Relaxed structures: Mn2Fe3Al4

The outermost plane of Al on both faces of a (10-10) film of Mn2Fe3Al4 was replaced by Si, Ga or In. The film has 36 atoms in its cell. They relaxed, at the in-plane lattice that an earlier step gave it.

A (10-10) film of Mn2Fe3Al4, about 14 Å thick (on the ordered crystal's own axes), spin-polarized, relaxed in PBEsol:
36
Lattice="4.0751 0 0 0 7.4052 0 0 0 25.9475" pbc="T T F"
Mn 0 1.617 6.479
Al 0 6.589 6.49
Fe 0 4.085 6.933
Al 2.038 5.26 7.51
Fe 2.038 0.25 7.574
Al 2.038 2.665 7.589
Al 0 0.793 8.911
Mn 0 5.655 8.852
Fe 0 3.282 9.035
Mn 2.038 1.873 9.984
Fe 2.038 4.2 9.998
Al 2.038 6.722 9.958
Al 0 4.927 11.227
Fe 0 7.35 11.229
Al 0 2.35 11.307
Fe 2.038 3.372 12.348
Mn 2.038 5.739 12.304
Al 2.038 0.826 12.35
Mn 0 1.667 13.643
Fe 0 4.033 13.599
Al 0 6.579 13.597
Al 2.038 5.055 14.64
Fe 2.038 0.055 14.718
Al 2.038 2.478 14.72
Fe 0 3.206 15.95
Al 0 0.683 15.99
Mn 0 5.532 15.964
Fe 2.038 4.124 16.913
Al 2.038 6.612 17.037
Mn 2.038 1.751 17.095
Al 0 2.146 18.437
Al 0 4.741 18.358
Fe 0 7.155 18.374
Fe 2.038 3.32 19.015
Al 2.038 0.816 19.457
Mn 2.038 5.788 19.469

A (10-10) film of Mn2Fe3Al4, about 14 Å thick (on the ordered crystal's own axes), with Si for the outermost Al, spin-polarized, relaxed in PBEsol:
36
Lattice="4.0751 0 0 0 7.4052 0 0 0 25.9886" pbc="T T F"
Mn 0 1.423 6.471
Si 0 6.466 6.694
Fe 0 4.039 6.867
Al 2.038 2.549 7.533
Fe 2.038 0.114 7.611
Al 2.038 5.14 7.581
Al 0 0.763 8.939
Mn 0 5.633 8.906
Fe 0 3.275 8.993
Mn 2.038 1.852 9.977
Fe 2.038 4.156 10.023
Al 2.038 6.686 10.002
Al 0 2.345 11.288
Al 0 4.925 11.258
Fe 0 7.342 11.254
Al 2.038 0.819 12.359
Fe 2.038 3.359 12.359
Mn 2.038 5.72 12.359
Mn 0 1.685 13.629
Fe 0 4.046 13.63
Al 0 6.587 13.63
Fe 2.038 0.063 14.735
Al 2.038 2.48 14.731
Al 2.038 5.061 14.701
Al 0 0.72 15.987
Fe 0 3.25 15.965
Mn 0 5.553 16.012
Fe 2.038 4.13 16.996
Al 2.038 6.643 17.049
Mn 2.038 1.772 17.083
Al 0 2.266 18.408
Fe 0 7.292 18.377
Al 0 4.857 18.456
Fe 2.038 3.366 19.122
Si 2.038 0.939 19.295
Mn 2.038 5.982 19.518

A (10-10) film of Mn2Fe3Al4, about 14 Å thick (on the ordered crystal's own axes), with Ga for the outermost Al, spin-polarized, relaxed in PBEsol:
36
Lattice="4.0751 0 0 0 7.4052 0 0 0 25.9886" pbc="T T F"
Mn 0 1.586 6.513
Ga 0 6.577 6.482
Fe 0 4.092 6.948
Al 2.038 5.276 7.502
Fe 2.038 0.262 7.607
Al 2.038 2.675 7.6
Al 0 0.795 8.948
Mn 0 5.652 8.872
Fe 0 3.279 9.048
Mn 2.038 1.873 10.001
Fe 2.038 4.199 10.014
Al 2.038 6.721 9.979
Al 0 4.926 11.247
Al 0 2.352 11.327
Fe 0 7.35 11.255
Mn 2.038 5.742 12.324
Al 2.038 0.83 12.37
Fe 2.038 3.375 12.37
Fe 0 4.031 13.619
Al 0 6.576 13.619
Mn 0 1.663 13.665
Fe 2.038 0.056 14.734
Al 2.038 2.479 14.742
Al 2.038 5.053 14.662
Al 0 0.685 16.01
Fe 0 3.207 15.974
Mn 0 5.533 15.988
Fe 2.038 4.126 16.94
Al 2.038 6.61 17.041
Mn 2.038 1.754 17.117
Al 0 4.73 18.389
Fe 0 7.144 18.381
Al 0 2.129 18.487
Fe 2.038 3.313 19.041
Ga 2.038 0.828 19.507
Mn 2.038 5.819 19.476

A (10-10) film of Mn2Fe3Al4, about 14 Å thick (on the ordered crystal's own axes), with In for the outermost Al, spin-polarized, relaxed in PBEsol:
36
Lattice="4.0751 0 0 0 7.4052 0 0 0 25.9886" pbc="T T F"
In 0 6.115 5.899
Mn 0 1.259 6.459
Fe 0 3.682 6.772
Al 2.038 2.333 7.572
Al 2.038 4.855 7.607
Fe 2.038 7.309 7.65
Mn 0 5.822 8.711
Al 0 0.864 8.949
Fe 0 3.338 8.962
Mn 2.038 1.811 10.055
Fe 2.038 4.089 10.07
Al 2.038 6.678 10.068
Fe 0 0.008 11.233
Al 0 5.011 11.163
Al 0 2.421 11.287
Al 2.038 0.79 12.411
Fe 2.038 3.325 12.425
Mn 2.038 5.659 12.368
Mn 0 1.746 13.621
Fe 0 4.08 13.564
Al 0 6.615 13.578
Al 2.038 4.984 14.701
Al 2.038 2.394 14.826
Fe 2.038 7.398 14.756
Al 0 0.727 15.921
Fe 0 3.317 15.919
Mn 0 5.594 15.934
Fe 2.038 4.067 17.027
Al 2.038 6.542 17.04
Mn 2.038 1.583 17.277
Fe 0 0.096 18.339
Al 0 2.55 18.382
Al 0 5.072 18.417
Fe 2.038 3.723 19.216
Mn 2.038 6.147 19.53
In 2.038 1.29 20.089
